Relaxed structures: HfZr3Se8

A uniaxial stress strained HfZr3Se8 along [100]. Positive strain is tensile. Indices refer to the conventional cell of the ordered crystal (C2/m). The atoms and the rest of the lattice relaxed, so that the only stress is the imposed one.

HfZr3Se8 (C2/m), -1.2% uniaxial strain along [100], relaxed in r2SCAN (VASP):
{"group": "C2/m", "cell": {"a": 16.069, "b": 3.868, "c": 12.111, "beta": 124.45}, "sites": [["Hf", "2a", 0, 0, 0], ["Se", "4i", 0.0189, 0.5, 0.165], ["Se", "4i", 0.0925, 0, 0.6837], ["Se", "4i", 0.1693, 0.5, 0.5011], ["Se", "4i", 0.1973, 0, 0.1301], ["Zr", "2d", 0, 0.5, 0.5], ["Zr", "4i", 0.2235, 0.5, 0.3043]]}

HfZr3Se8 (C2/m), -1.2% uniaxial strain along [100], relaxed in PBEsol (VASP):
{"group": "C2/m", "cell": {"a": 15.835, "b": 3.795, "c": 11.923, "beta": 124.4}, "sites": [["Hf", "2a", 0, 0, 0], ["Se", "4i", 0.0161, 0.5, 0.1667], ["Se", "4i", 0.0936, 0, 0.6876], ["Se", "4i", 0.1689, 0.5, 0.4986], ["Se", "4i", 0.1987, 0, 0.1275], ["Zr", "2d", 0, 0.5, 0.5], ["Zr", "4i", 0.2218, 0.5, 0.3031]]}

HfZr3Se8 (C2/m), +1.2% uniaxial strain along [100], relaxed in r2SCAN (VASP):
{"group": "C2/m", "cell": {"a": 16.46, "b": 3.848, "c": 12.2, "beta": 125.32}, "sites": [["Hf", "2a", 0, 0, 0], ["Se", "4i", 0.0198, 0.5, 0.1655], ["Se", "4i", 0.0958, 0, 0.684], ["Se", "4i", 0.1675, 0.5, 0.4993], ["Se", "4i", 0.1946, 0, 0.1317], ["Zr", "2d", 0, 0.5, 0.5], ["Zr", "4i", 0.222, 0.5, 0.3063]]}

HfZr3Se8 (C2/m), +1.2% uniaxial strain along [100], relaxed in PBEsol (VASP):
{"group": "C2/m", "cell": {"a": 16.221, "b": 3.777, "c": 12.006, "beta": 125.25}, "sites": [["Hf", "2a", 0, 0, 0], ["Se", "4i", 0.0172, 0.5, 0.1674], ["Se", "4i", 0.0974, 0, 0.688], ["Se", "4i", 0.1671, 0.5, 0.4972], ["Se", "4i", 0.1959, 0, 0.1288], ["Zr", "2d", 0, 0.5, 0.5], ["Zr", "4i", 0.2203, 0.5, 0.3049]]}

HfZr3Se8 (C2/m), +2.4% uniaxial strain along [100], relaxed in r2SCAN (VASP):
{"group": "C2/m", "cell": {"a": 16.655, "b": 3.839, "c": 12.266, "beta": 125.84}, "sites": [["Hf", "2a", 0, 0, 0], ["Se", "4i", 0.0208, 0.5, 0.1658], ["Se", "4i", 0.0971, 0, 0.6842], ["Se", "4i", 0.1669, 0.5, 0.4992], ["Se", "4i", 0.1935, 0, 0.1318], ["Zr", "2d", 0, 0.5, 0.5], ["Zr", "4i", 0.2218, 0.5, 0.3067]]}

HfZr3Se8 (C2/m), +2.4% uniaxial strain along [100], relaxed in PBEsol (VASP):
{"group": "C2/m", "cell": {"a": 16.413, "b": 3.769, "c": 12.053, "beta": 125.68}, "sites": [["Hf", "2a", 0, 0, 0], ["Se", "4i", 0.0175, 0.5, 0.1675], ["Se", "4i", 0.0992, 0, 0.6879], ["Se", "4i", 0.1663, 0.5, 0.4966], ["Se", "4i", 0.1946, 0, 0.1298], ["Zr", "2d", 0, 0.5, 0.5], ["Zr", "4i", 0.2195, 0.5, 0.306]]}

HfZr3Se8 (C2/m), +2.4% uniaxial strain along [100], other dimensions held, relaxed in r2SCAN (VASP):
{"group": "C2/m", "cell": {"a": 16.655, "b": 3.857, "c": 12.248, "beta": 125.49}, "sites": [["Hf", "2a", 0, 0, 0], ["Se", "4i", 0.0205, 0.5, 0.1655], ["Se", "4i", 0.0972, 0, 0.683], ["Se", "4i", 0.1672, 0.5, 0.4991], ["Se", "4i", 0.1933, 0, 0.1331], ["Zr", "2d", 0, 0.5, 0.5], ["Zr", "4i", 0.2213, 0.5, 0.3073]]}

HfZr3Se8 (C2/m), +2.4% uniaxial strain along [100], other dimensions held, relaxed in PBEsol (VASP):
{"group": "C2/m", "cell": {"a": 16.413, "b": 3.785, "c": 12.055, "beta": 125.45}, "sites": [["Hf", "2a", 0, 0, 0], ["Se", "4i", 0.0176, 0.5, 0.1672], ["Se", "4i", 0.099, 0, 0.6868], ["Se", "4i", 0.1666, 0.5, 0.4969], ["Se", "4i", 0.1945, 0, 0.1308], ["Zr", "2d", 0, 0.5, 0.5], ["Zr", "4i", 0.2194, 0.5, 0.3063]]}
